Relaxed structures: Sc3Ru2IrAl3

Films of Sc3Ru2IrAl3 with (10-10) faces were cut to different thicknesses. Each has the bulk's composition, and bare surfaces. Indices refer to the conventional cell of the ordered crystal (P-62m). The in-plane lattice was held at the bulk's, and all atoms relaxed.

Sc3Ru2IrAl3 (P-62m), relaxed in r2SCAN+SOC:
{"group": "P-62m", "cell": {"a": 6.716, "c": 3.9}, "sites": [["Al", "3g", 0, 0.7544, 0.5], ["Ir", "1a", 0, 0, 0], ["Ru", "2d", "1/3", "2/3", 0.5], ["Sc", "3f", 0, 0.4133, 0]]}

The (10-10) surface of Sc3Ru2IrAl3 (P-62m), 5.9 Å film, relaxed in r2SCAN:
9
Lattice="6.7312 0 0 0 3.8844 0 0 0 17.8204" pbc="T T F"
Sc 1.754 0 6.667
Ru 0.082 1.942 6.971
Al 4.296 1.942 7.523
Ir 3.393 0 8.91
Sc 6.261 0 8.91
Al 1.641 1.942 8.91
Al 4.296 1.942 10.297
Ru 0.082 1.942 10.849
Sc 1.754 0 11.154

The (10-10) surface of Sc3Ru2IrAl3 (P-62m), 5.9 Å film, relaxed in PBEsol:
9
Lattice="6.7572 0 0 0 3.7928 0 0 0 17.8204" pbc="T T F"
Sc 1.757 0 6.667
Ru 0.083 1.896 6.975
Al 4.325 1.896 7.496
Ir 3.403 0 8.91
Sc 6.275 0 8.91
Al 1.644 1.896 8.91
Al 4.325 1.896 10.324
Ru 0.083 1.896 10.846
Sc 1.757 0 11.153

The (10-10) surface of Sc3Ru2IrAl3 (P-62m), 5.9 Å film, relaxed in r2SCAN+SOC:
9
Lattice="6.7163 0 0 0 3.8999 0 0 0 17.8204" pbc="T T F"
Sc 1.754 0 6.67
Ru 0.082 1.95 6.973
Al 4.28 1.95 7.526
Ir 3.387 0 8.91
Sc 6.246 0 8.91
Al 1.641 1.95 8.91
Al 4.28 1.95 10.294
Ru 0.082 1.95 10.847
Sc 1.754 0 11.15

The (10-10) surface of Sc3Ru2IrAl3 (P-62m), 11.7 Å film, relaxed in r2SCAN:
18
Lattice="6.7312 0 0 0 3.8844 0 0 0 23.6727" pbc="T T F"
Sc 1.621 0 6.652
Ru 0.03 1.942 7.119
Al 4.268 1.942 7.499
Ir 3.384 0 8.753
Sc 6.213 0 8.968
Al 1.697 1.942 8.951
Al 4.264 1.942 10.303
Ru 0.024 1.942 10.959
Sc 2.059 0 11.262
Sc 5.425 0 12.41
Ru 3.389 1.942 12.713
Al 0.898 1.942 13.37
Sc 2.847 0 14.705
Al 5.063 1.942 14.722
Ir 0.018 0 14.919
Al 0.903 1.942 16.173
Ru 3.395 1.942 16.554
Sc 4.987 0 17.021

The (10-10) surface of Sc3Ru2IrAl3 (P-62m), 11.7 Å film, relaxed in PBEsol:
18
Lattice="6.7572 0 0 0 3.7928 0 0 0 23.6727" pbc="T T F"
Sc 1.644 0 6.656
Ru 0.038 1.896 7.105
Al 4.303 1.896 7.456
Ir 3.393 0 8.763
Sc 6.227 0 8.959
Al 1.685 1.896 8.957
Al 4.283 1.896 10.31
Ru 0.02 1.896 10.955
Sc 2.057 0 11.267
Sc 5.435 0 12.406
Ru 3.398 1.896 12.718
Al 0.905 1.896 13.362
Sc 2.848 0 14.714
Al 5.064 1.896 14.716
Ir 0.015 0 14.91
Al 0.924 1.896 16.216
Ru 3.417 1.896 16.568
Sc 5.023 0 17.017

The (10-10) surface of Sc3Ru2IrAl3 (P-62m), 11.7 Å film, relaxed in r2SCAN+SOC:
18
Lattice="6.7163 0 0 0 3.8999 0 0 0 23.6727" pbc="T T F"
Sc 1.624 0 6.661
Ru 0.03 1.95 7.124
Al 4.256 1.95 7.511
Ir 3.375 0 8.76
Sc 6.198 0 8.971
Al 1.697 1.95 8.955
Al 4.251 1.95 10.303
Ru 0.023 1.95 10.96
Sc 2.054 0 11.264
Sc 5.413 0 12.409
Ru 3.381 1.95 12.713
Al 0.892 1.95 13.37
Sc 2.84 0 14.702
Al 5.055 1.95 14.718
Ir 0.017 0 14.912
Al 0.898 1.95 16.162
Ru 3.388 1.95 16.549
Sc 4.982 0 17.012

The (10-10) surface of Sc3Ru2IrAl3 (P-62m), 17.6 Å film, relaxed in r2SCAN:
27
Lattice="6.7312 0 0 0 3.8844 0 0 0 29.525" pbc="T T F"
Sc 1.61 0 6.68
Ru 0.008 1.942 7.154
Al 4.25 1.942 7.525
Ir 3.361 0 8.789
Sc 6.193 0 8.994
Al 1.683 1.942 8.976
Al 4.214 1.942 10.328
Ru 6.72 1.942 10.941
Sc 2.043 0 11.31
Sc 5.376 0 12.38
Ru 3.414 1.942 12.776
Al 0.897 1.942 13.339
Ir 0.04 0 14.763
Sc 2.825 0 14.763
Al 5.102 1.942 14.763
Al 0.897 1.942 16.186
Ru 3.414 1.942 16.749
Sc 5.376 0 17.145
Sc 2.043 0 18.215
Ru 6.72 1.942 18.584
Al 4.214 1.942 19.197
Sc 6.193 0 20.531
Al 1.683 1.942 20.549
Ir 3.361 0 20.736
Al 4.25 1.942 22
Ru 0.008 1.942 22.371
Sc 1.61 0 22.845

The (10-10) surface of Sc3Ru2IrAl3 (P-62m), 17.6 Å film, relaxed in PBEsol:
27
Lattice="6.7572 0 0 0 3.7928 0 0 0 29.525" pbc="T T F"
Sc 1.637 0 6.663
Ru 0.023 1.896 7.122
Al 4.291 1.896 7.465
Ir 3.374 0 8.779
Sc 6.208 0 8.965
Al 1.674 1.896 8.963
Al 4.241 1.896 10.324
Ru 6.75 1.896 10.921
Sc 2.043 0 11.294
Sc 5.393 0 12.376
Ru 3.418 1.896 12.763
Al 0.905 1.896 13.314
Ir 0.032 0 14.763
Sc 2.819 0 14.763
Al 5.082 1.896 14.763
Al 0.905 1.896 16.211
Ru 3.418 1.896 16.762
Sc 5.393 0 17.149
Sc 2.043 0 18.231
Ru 6.75 1.896 18.604
Al 4.241 1.896 19.201
Sc 6.208 0 20.56
Al 1.674 1.896 20.562
Ir 3.374 0 20.746
Al 4.291 1.896 22.06
Ru 0.023 1.896 22.403
Sc 1.637 0 22.862

The (10-10) surface of Sc3Ru2IrAl3 (P-62m), 17.6 Å film, relaxed in r2SCAN+SOC:
27
Lattice="6.7163 0 0 0 3.8999 0 0 0 29.525" pbc="T T F"
Sc 1.612 0 6.696
Ru 0.005 1.95 7.163
Al 4.233 1.95 7.545
Ir 3.349 0 8.803
Sc 6.175 0 8.999
Al 1.678 1.95 8.985
Al 4.197 1.95 10.334
Ru 6.699 1.95 10.946
Sc 2.037 0 11.317
Sc 5.371 0 12.384
Ru 3.416 1.95 12.785
Al 0.896 1.95 13.342
Ir 0.049 0 14.763
Sc 2.821 0 14.763
Al 5.107 1.95 14.763
Al 0.896 1.95 16.183
Ru 3.416 1.95 16.74
Sc 5.371 0 17.141
Sc 2.037 0 18.208
Ru 6.699 1.95 18.579
Al 4.197 1.95 19.191
Sc 6.175 0 20.526
Al 1.678 1.95 20.54
Ir 3.349 0 20.722
Al 4.233 1.95 21.98
Ru 0.005 1.95 22.362
Sc 1.612 0 22.829
